Relaxed structures: CaNb2Ir2

In CaNb2Ir2, a fraction x of the Ir atoms was replaced by Pt. Every composition used one cell of 10 atoms with 4 of these sites, and the atoms and the lattice relaxed.

CaNb2Ir2 (I4/mmm), relaxed in PBEsol (our DFT code):
{"group": "I4/mmm", "cell": {"a": 4.43, "c": 10.301}, "sites": [["Ca", "2a", 0, 0, 0], ["Ir", "4e", 0, 0, 0.3746], ["Nb", "4d", 0, 0.5, 0.25]]}

CaNb2Ir2 (I4/mmm), relaxed in BEEF-vdW (VASP):
{"group": "I4/mmm", "cell": {"a": 4.476, "c": 10.499}, "sites": [["Ca", "2a", 0, 0, 0], ["Ir", "4e", 0, 0, 0.3744], ["Nb", "4d", 0, 0.5, 0.25]]}

CaNb2Ir2 (started in I4/mmm), relaxed in HSE06 (our DFT code):
{"group": "Fmmm", "cell": {"a": 6.28, "b": 6.282, "c": 10.333}, "sites": [["Ca", "4a", 0, 0, 0], ["Ir", "8i", 0, 0, 0.3746], ["Nb", "8f", 0.25, 0.25, 0.25]]}

Ca2Nb4Ir3Pt (Amm2), relaxed in BEEF-vdW (VASP):
{"group": "Amm2", "cell": {"a": 6.36, "b": 6.352, "c": 10.518}, "sites": [["Ca", "2a", 0, 0, 0.001], ["Ca", "2b", 0.5, 0, 0.5007], ["Ir", "2a", 0, 0, 0.3736], ["Ir", "2a", 0, 0, 0.6266], ["Ir", "2b", 0.5, 0, 0.8705], ["Nb", "8f", 0.2463, 0.2474, 0.7509], ["Pt", "2b", 0.5, 0, 0.1239]]}

Ca2Nb4Ir3Pt (Amm2), relaxed in r2SCAN (our DFT code):
{"group": "Amm2", "cell": {"a": 6.332, "b": 6.325, "c": 10.378}, "sites": [["Ca", "2a", 0, 0, 0.0011], ["Ca", "2b", 0.5, 0, 0.5006], ["Ir", "2a", 0, 0, 0.3738], ["Ir", "2a", 0, 0, 0.6264], ["Ir", "2b", 0.5, 0, 0.871], ["Nb", "8f", 0.2465, 0.2475, 0.7508], ["Pt", "2b", 0.5, 0, 0.124]]}

Ca2Nb4Ir3Pt (Amm2), relaxed in HSE06 (our DFT code):
{"group": "Amm2", "cell": {"a": 6.306, "b": 6.298, "c": 10.363}, "sites": [["Ca", "2a", 0, 0, 0.0011], ["Ca", "2b", 0.5, 0, 0.5006], ["Ir", "2a", 0, 0, 0.3736], ["Ir", "2a", 0, 0, 0.6266], ["Ir", "2b", 0.5, 0, 0.8708], ["Nb", "8f", 0.2462, 0.2473, 0.7508], ["Pt", "2b", 0.5, 0, 0.1239]]}

CaNb2IrPt (Fmm2), relaxed in PBEsol (our DFT code):
{"group": "Fmm2", "cell": {"a": 6.303, "b": 6.306, "c": 10.34}, "sites": [["Ca", "4a", 0, 0, 0.0016], ["Ir", "4a", 0, 0, 0.3707], ["Nb", "8b", 0.25, 0.25, 0.2516], ["Pt", "4a", 0, 0, 0.6243]]}

CaNb2IrPt (Fmm2), relaxed in BEEF-vdW (VASP):
{"group": "Fmm2", "cell": {"a": 6.373, "b": 6.375, "c": 10.561}, "sites": [["Ca", "4a", 0, 0, 0.0015], ["Ir", "4a", 0, 0, 0.3701], ["Nb", "8b", 0.25, 0.25, 0.2521], ["Pt", "4a", 0, 0, 0.6242]]}

CaNb2IrPt (Fmm2), relaxed in r2SCAN (our DFT code):
{"group": "Fmm2", "cell": {"a": 6.343, "b": 6.348, "c": 10.413}, "sites": [["Ca", "4a", 0, 0, 0.0016], ["Ir", "4a", 0, 0, 0.3703], ["Nb", "8b", 0.25, 0.25, 0.2517], ["Pt", "4a", 0, 0, 0.6247]]}

CaNb2IrPt (Fmm2), relaxed in HSE06 (our DFT code):
{"group": "Fmm2", "cell": {"a": 6.316, "b": 6.32, "c": 10.409}, "sites": [["Ca", "4a", 0, 0, 0.0015], ["Ir", "4a", 0, 0, 0.3699], ["Nb", "8b", 0.25, 0.25, 0.2518], ["Pt", "4a", 0, 0, 0.6249]]}

Ca2Nb4IrPt3 (Amm2), relaxed in BEEF-vdW (VASP) (doubtful: it relaxed to a cell whose proportions differ from the given one's by over 8%):
{"group": "Amm2", "cell": {"a": 6.061, "b": 5.932, "c": 11.784}, "sites": [["Ca", "2a", 0, 0, 0.9997], ["Ca", "2b", 0.5, 0, 0.501], ["Ir", "2b", 0.5, 0, 0.8824], ["Nb", "8f", 0.254, 0.2498, 0.2521], ["Pt", "2a", 0, 0, 0.3907], ["Pt", "2a", 0, 0, 0.6127], ["Pt", "2b", 0.5, 0, 0.1052]]}

Ca2Nb4IrPt3 (Amm2), relaxed in r2SCAN (our DFT code) (doubtful: it relaxed to a cell whose proportions differ from the given one's by over 8%):
{"group": "Amm2", "cell": {"a": 6.395, "b": 6.392, "c": 10.361}, "sites": [["Ca", "2a", 0, 0, 0.0009], ["Ca", "2b", 0.5, 0, 0.5006], ["Ir", "2b", 0.5, 0, 0.8687], ["Nb", "8f", 0.2535, 0.2474, 0.7509], ["Pt", "2a", 0, 0, 0.3711], ["Pt", "2a", 0, 0, 0.6289], ["Pt", "2b", 0.5, 0, 0.1262]]}

Ca2Nb4IrPt3 (Amm2), relaxed in HSE06 (our DFT code) (doubtful: it relaxed to a cell whose proportions differ from the given one's by over 8%):
{"group": "Amm2", "cell": {"a": 6.37, "b": 6.367, "c": 10.351}, "sites": [["Ca", "2a", 0, 0, 0.0008], ["Ca", "2b", 0.5, 0, 0.5006], ["Ir", "2b", 0.5, 0, 0.868], ["Nb", "8f", 0.2536, 0.2474, 0.7509], ["Pt", "2a", 0, 0, 0.3709], ["Pt", "2a", 0, 0, 0.6293], ["Pt", "2b", 0.5, 0, 0.1267]]}

CaNb2Pt2 (Fmmm), relaxed in PBEsol (our DFT code):
{"group": "Fmmm", "cell": {"a": 5.821, "b": 5.927, "c": 11.747}, "sites": [["Ca", "4a", 0, 0, 0], ["Nb", "8f", 0.25, 0.25, 0.25], ["Pt", "8i", 0, 0, 0.3907]]}

CaNb2Pt2 (Fmmm), relaxed in r2SCAN (our DFT code):
{"group": "Fmmm", "cell": {"a": 5.676, "b": 6.389, "c": 11.528}, "sites": [["Ca", "4a", 0, 0, 0], ["Nb", "8f", 0.25, 0.25, 0.25], ["Pt", "8i", 0, 0, 0.387]]}

CaNb2Pt2 (Fmmm), relaxed in HSE06 (our DFT code):
{"group": "Fmmm", "cell": {"a": 5.808, "b": 5.972, "c": 11.882}, "sites": [["Ca", "4a", 0, 0, 0], ["Nb", "8f", 0.25, 0.25, 0.25], ["Pt", "8i", 0, 0, 0.3903]]}
